Crystal record: SrNi3Pb4O12 (R3)

The starting structure is that of CaCu3Sn4O12 (Im-3), with Cu replaced by Ni, Sn replaced by Pb, and Ca replaced by Sr.

VASP relaxed the atoms and the lattice in PBE+U, with PBE PAW potentials (O, Ni_pv, Sr_sv, Pb_d), a 520 eV cutoff, Gaussian smearing of 0.05 eV, U = 6.2 eV on Ni d and 4×4×4 k-points along the computed cell's own vectors. r2SCAN was run once at that geometry, with no U, from the same starting spins. The spins are collinear and spin–orbit coupling is left out, so no moment has an orbital part. An atom's moment is the part within a sphere round it, so the atoms' moments needn't add up to the cell's. In a test, such moments on V to Ni lay typically 0.2 to 0.4 μB from measured ordered moments. In a test, a search of spin orders like the one below ended with antiparallel spins for three in four known antiferromagnets, and with parallel ones for seven in eight ferromagnets.

Computing times, on virtual CPUs of a shared server
Method | k-points | Work | Runs | Total CPU time
PBE+U (VASP) | 4×4×4 | 1 cell of 20 atoms, relaxed | 31 | 36 h
r2SCAN (VASP) | 4×4×4 | 1 cell of 20 atoms, fixed geometry | 1 | 1.9 h
A total includes any relaxation, mostly from another method's geometry, and further runs for band edges, spin states, other properties or references, whose cells and meshes can differ.

In a metal, r2SCAN tends to overstate moments. The PBE+U formation energy is against the pure elements, each relaxed by the same method but with no U on Ni. It includes the fitted corrections of Wang et al. (2021) that the Materials Project uses: −0.687 eV for each O and −2.541 eV for each Ni. In a test on known compounds, such values lay typically 0.05 eV per atom from measured enthalpies, and over 0.18 in one case of ten. It doesn't show whether the crystal is stable against other compounds.

Net spin moment of the 20-atom cell: PBE+U gives 5.97 μB, r2SCAN gives 5.97 μB
Formation energy: PBE+U gives −1.421 eV/atom
Volume: PBE+U gives 13.29 Å³ per atom

In PBE+U the state given has parallel spins, and no gap or one of under 0.1 eV. Its spins started with sizes of 3 μB on Ni. The crystal was first relaxed from a start with parallel spins, and one other pattern of signs was then tried at that geometry. The first state was taken further. The other had antiparallel spins that don't cancel, with a net moment of 1.99 μB for this cell, and lay 3 meV per atom of Ni above it. So small a difference leaves the true order open. While the symmetry was kept, the lowest of these states had partly filled d levels and no gap. So it was relaxed again with no symmetry, which lets the d orbitals fill otherwise. That lowered it by 114 meV per atom, and gave the structure and values here. The orders weren't compared again. Any distortions of under 0.02 Å were then averaged out. The crystal started in the space group Im-3 and ended in R3. That change may belong to this one state at 0 K, and need not be seen in a sample.

The crystal is trigonal (R3). Its 20-atom cell in POSCAR format:
SrNi3Pb4O12
1.0
-3.981 4.0508 4.0508
4.0508 -3.981 4.0508
4.0508 4.0508 -3.981
O Ni Sr Pb
12 3 1 4
Direct
0.2932 0.1475 0.8302
0.647 0.858 0.2309
0.6829 0.5642 0.8652
0.4576 0.1655 0.2833
0.1644 0.2833 0.4587
0.8291 0.2944 0.1474
0.8568 0.231 0.6481
0.864 0.6841 0.5642
0.2821 0.4587 0.1655
0.563 0.8652 0.6841
0.2298 0.6482 0.8579
0.1463 0.8302 0.2943
0.514 0.9894 0.4506
0.4494 0.5152 0.9894
0.9882 0.4506 0.5152
0.0214 0.0225 0.0225
0.5059 0.5071 0.507
0.4941 0.9973 0.9774
0.9763 0.4952 0.9973
0.9961 0.9775 0.4952

Spin moments in μB, in the same order of atoms:
PBE+U: 0.02 0.06 0.02 0.03 0.03 0.02 0.06 0.02 0.03 0.02 0.06 0.02 1.77 1.77 1.77 0.00 0.01 0.01 0.01 0.01
r2SCAN: 0.04 0.13 0.04 0.06 0.06 0.04 0.13 0.04 0.06 0.04 0.13 0.04 1.64 1.64 1.64 0.00 0.01 0.01 0.01 0.01